Relaxed structures: Ge3Si3N8

In Ge3Si3N8, one Si atom in 6 (site 1 of 3) was replaced by B, Al or Bi. All runs used one cell of 28 atoms, in which the atoms and the lattice relaxed.

B substituting for Si (site 1 of 3) in Ge3Si3N8 (Pm), 1 in 6, spin-polarized, relaxed in PBEsol (VASP):
28
Lattice="0 5.9331 0 7.7719 0 0.0013 3.8398 -2.9666 -6.7551" pbc="T T T"
N 6.314 -1.404 -6.403
N 6.314 1.404 -6.403
B 6.302 0 -5.516
Si 6.334 2.967 -5.548
Ge 9.329 0 -5.159
Ge 9.421 2.967 -5.136
N 10.316 -1.46 -4.7
N 10.316 1.46 -4.7
N 5.009 0 -4.571
N 7.589 0 -4.562
N 4.919 2.967 -4.514
N 7.715 2.967 -4.476
Si 4.158 -1.452 -4.054
Si 4.158 1.452 -4.054
Si 7.487 0 -2.822
Si 7.511 2.967 -2.764
N 3.855 1.466 -2.329
N 6.727 1.482 -2.331
N 3.855 4.467 -2.329
N 6.727 4.451 -2.331
N 1.279 0 -2.04
N 1.297 2.967 -2.038
Ge 2.198 1.492 -1.484
Ge 2.198 4.441 -1.484
Ge 5.285 1.48 -1.205
Ge 5.285 4.453 -1.205
N 5.305 0 -0.183
N 5.36 2.967 -0.212

Al substituting for Si (site 1 of 3) in Ge3Si3N8 (Pm), 1 in 6, spin-polarized, relaxed in PBEsol (VASP):
28
Lattice="0 6.007 0 7.8552 0 0.0154 3.8687 -3.0035 -6.8585" pbc="T T T"
N 6.348 -1.567 -6.618
N 6.348 1.567 -6.618
Si 6.346 3.003 -5.671
Al 6.371 0 -5.643
Ge 9.51 0 -5.2
Ge 9.473 3.003 -5.225
N 10.414 -1.519 -4.748
N 10.414 1.519 -4.748
N 4.963 3.003 -4.558
N 7.745 3.003 -4.563
N 4.893 0 -4.508
N 7.833 0 -4.507
Si 4.154 -1.501 -4.069
Si 4.154 1.501 -4.069
Si 7.603 0 -2.809
Si 7.584 3.003 -2.818
N 3.902 1.533 -2.333
N 6.812 1.502 -2.341
N 3.902 4.474 -2.333
N 6.812 4.505 -2.341
N 1.319 0 -2.103
N 1.306 3.003 -2.093
Ge 2.211 1.493 -1.56
Ge 2.211 4.514 -1.56
Ge 5.354 1.507 -1.202
Ge 5.354 4.5 -1.202
N 5.407 0 -0.194
N 5.395 3.003 -0.172

Bi substituting for Si (site 1 of 3) in Ge3Si3N8 (Pm), 1 in 6, relaxed in PBEsol (VASP):
28
Lattice="0 6.1356 0 7.9106 0 0.0389 3.8759 -3.0678 -6.9593" pbc="T T T"
N 6.341 -1.803 -6.853
N 6.341 1.803 -6.853
Bi 6.473 0 -5.771
Si 6.354 3.068 -5.723
Ge 9.506 3.068 -5.307
Ge 9.676 0 -5.243
N 10.494 -1.588 -4.813
N 10.494 1.588 -4.813
N 4.991 3.068 -4.585
N 7.755 3.068 -4.63
N 4.782 0 -4.43
N 8.071 0 -4.403
Si 4.14 -1.573 -4.062
Si 4.14 1.573 -4.062
Si 7.61 3.068 -2.86
Si 7.651 0 -2.758
N 6.852 1.538 -2.341
N 3.925 1.602 -2.342
N 3.925 4.533 -2.342
N 6.852 4.598 -2.341
N 1.328 0 -2.155
N 1.291 3.068 -2.127
Ge 2.217 1.508 -1.683
Ge 2.217 4.627 -1.683
Ge 5.373 1.541 -1.195
Ge 5.373 4.594 -1.195
N 5.467 0 -0.195
N 5.371 3.068 -0.121
